Relaxed structures: VNbO4

In VNbO4, a fraction x of the V atoms was replaced by Ti. Every composition used one cell of 12 atoms with 2 of these sites, and the atoms and the lattice relaxed.

VNbO4 (Cmm2), spin-polarized, relaxed in r2SCAN:
{"group": "Cmm2", "cell": {"a": 6.547, "b": 6.688, "c": 3.028}, "sites": [["Nb", "2a", 0, 0, 0.0114], ["O", "4d", 0.1991, 0.5, 0.9627], ["O", "4e", 0, 0.1965, 0.4709], ["V", "2b", 0, 0.5, 0.4781]]}

VNbO4 (Cmm2), spin-polarized, relaxed in HSE06:
{"group": "Cmm2", "cell": {"a": 6.493, "b": 6.724, "c": 3.043}, "sites": [["Nb", "2a", 0, 0, 0.0067], ["O", "4d", 0.1981, 0.5, 0.9678], ["O", "4e", 0, 0.191, 0.4707], ["V", "2b", 0, 0.5, 0.473]]}

TiVNb2O8 (Immm), spin-polarized, relaxed in r2SCAN:
{"group": "Immm", "cell": {"a": 6.052, "b": 6.587, "c": 6.682}, "sites": [["Nb", "4e", 0.2473, 0, 0], ["O", "4i", 0, 0, 0.2], ["O", "4j", 0, 0.5, 0.3007], ["O", "8n", 0.241, 0.3013, 0], ["Ti", "2d", 0, 0.5, 0], ["V", "2c", 0, 0, 0.5]]}

TiVNb2O8 (Immm), spin-polarized, relaxed in HSE06:
{"group": "Immm", "cell": {"a": 6.022, "b": 6.56, "c": 6.679}, "sites": [["Nb", "4e", 0.2402, 0, 0], ["O", "4i", 0, 0, 0.2088], ["O", "4j", 0, 0.5, 0.3031], ["O", "8n", 0.2385, 0.302, 0], ["Ti", "2d", 0, 0.5, 0], ["V", "2c", 0, 0, 0.5]]}

TiNbO4 (Cmmm), relaxed in HSE06:
{"group": "Cmmm", "cell": {"a": 6.616, "b": 6.786, "c": 2.928}, "sites": [["Nb", "2d", 0, 0, 0.5], ["O", "4h", 0.196, 0.5, 0.5], ["O", "4i", 0, 0.2116, 0], ["Ti", "2b", 0, 0.5, 0]]}
